Tetragonal CuAuCdSnTe4 from first principles

CuAuCdSnTe4 was modelled from Cu2CdSiTe4 (I-42m) by replacing 50% of the Cu by Au in an ordered pattern, then replacing Si by Sn.

Method
We optimised the atoms and lattice with plane-wave r2SCAN in our DFT code, keeping the symmetry. For comparison we relaxed it with the hybrid HSE06 (our DFT code) and PBEsol (our DFT code).

Computing times, on virtual CPUs of a shared AMD EPYC server
Method | k-points | One run
r2SCAN (our DFT code) | 6×6×6 | 3.3 min on 1 CPU
PBEsol (our DFT code) | 6×6×6 | 1.7 min on 1 CPU
r2SCAN+rVV10 (our DFT code) | 6×6×6 | 66 s on 1 CPU
SCAN+rVV10 (VASP) | 6×6×6 | not given
HSE06 (our DFT code) | 3×3×3 | 75 s on 2 CPUs
revPBE0 (our DFT code) | 3×3×3 | 71 s on 2 CPUs
One run is the wall time to compute the 8-atom cell from scratch, at fixed geometry with those k-points, plus any analysis of its bands, orbitals and charges, which differs between methods. Semilocal runs correct the energies, forces and stresses of HSE06 (our DFT code) and revPBE0 (our DFT code) for a coarse k-mesh, and a single run's time leaves them out.

Spin-orbit coupling is left out of the properties listed below, though the crystal holds Te. The HSE06 k-mesh is coarse, which can put its gap about 0.1 eV off.

Structure
data_CuAuCdSnTe4
_symmetry_space_group_name_H-M 'I-4'
_symmetry_Int_Tables_number 82
_cell_length_a 6.358
_cell_length_b 6.358
_cell_length_c 12.537
_cell_angle_alpha 90
_cell_angle_beta 90
_cell_angle_gamma 90
loop_
_atom_site_label
_atom_site_fract_x
_atom_site_fract_y
_atom_site_fract_z
Sn1 0 0 0.5
Au1 0.5 0 0.25
Cu1 0 0.5 0.25
Cd1 0 0 0
Te1 0.2416 0.2639 0.1372

Cd has 4 Te at 2.85 Å; Cu has 4 Te at 2.57 Å; Sn has 4 Te at 2.81 Å.

Properties
Property | Method and value
Band gap (eV) | r2SCAN gives 0.00, HSE06 gives 0.35, PBEsol gives 0.00
Formation energy (eV/atom) | r2SCAN gives −0.238, HSE06 gives −0.300, PBEsol gives −0.142
Volume per atom (Å³) | r2SCAN gives 31.67, HSE06 gives 31.73, PBEsol gives 30.86
Bulk modulus (GPa) | PBEsol gives 51
Harmonic-mean electron mass (m_e) | HSE06 gives 0.038
Harmonic-mean hole mass (m_e) | HSE06 gives 0.09

It has no band gap in r2SCAN. revPBE0 typically makes a semiconductor's gap 0.6 eV too wide. The hybrid revPBE0 in our DFT code disagrees on the band gap, giving 0.99 eV.

Stability
At 0 K, r2SCAN finds no imaginary vibration at the zone centre.